Relaxed structures: FeCo7Pd4

The amount of Zn in FeCo7Pd4 was varied, by putting it in place of one Co atom (site 1 of 7) in cells of 48 and 12 atoms. In each cell the atoms and the lattice relaxed.

Zn substituting for Co (site 1 of 7) in FeCo7Pd4 (P3m1), 3.57% Zn, spin-polarized, relaxed in PBEsol:
{"group": "P3m1", "cell": {"a": 5.212, "c": 24.764}, "sites": [["Co", "1a", 0, 0, 0.372], ["Co", "1a", 0, 0, 0.7161], ["Co", "1a", 0, 0, 0.8721], ["Co", "1c", "2/3", "1/3", 0.1218], ["Co", "1c", "2/3", "1/3", 0.2953], ["Co", "1c", "2/3", "1/3", 0.4487], ["Co", "3d", 0.0005, 0.5002, 0.7162], ["Co", "3d", 0.0018, 0.5009, 0.047], ["Co", "3d", 0.1666, 0.3332, 0.4486], ["Co", "3d", 0.1672, 0.3344, 0.2957], ["Co", "3d", 0.1692, 0.3385, 0.123], ["Co", "3d", 0.5003, 0.0006, 0.3723], ["Co", "3d", 0.5009, 0.0019, 0.8717], ["Fe", "1c", "2/3", "1/3", 0.794], ["Fe", "3d", 0.1666, 0.3331, 0.7943], ["Pd", "1a", 0, 0, 0.209], ["Pd", "1a", 0, 0, 0.534], ["Pd", "1c", "2/3", "1/3", 0.6308], ["Pd", "1c", "2/3", "1/3", 0.9599], ["Pd", "3d", 0.1667, 0.3333, 0.6307], ["Pd", "3d", 0.1676, 0.3352, 0.958], ["Pd", "3d", 0.5, 0, 0.5341], ["Pd", "3d", 0.5001, 0.0002, 0.2093], ["Zn", "1a", 0, 0, 0.0435]]}

Zn substituting for Co (site 1 of 7) in FeCo7Pd4 (P3m1), 14.3% Zn, spin-polarized, relaxed in PBEsol:
12
Lattice="2.6182 0 0 -1.3091 2.2674 0 0 0 24.804" pbc="T T T"
Zn 1.309 0.756 1.1
Co 0 0 3.126
Pd 1.309 0.756 5.237
Co 0 0 7.36
Co 1.309 0.756 9.256
Co 0 0 11.144
Pd 1.309 0.756 13.251
Pd 0 0 15.638
Co 1.309 0.756 17.748
Fe 0 0 19.666
Co 1.309 0.756 21.572
Pd 0 0 23.725
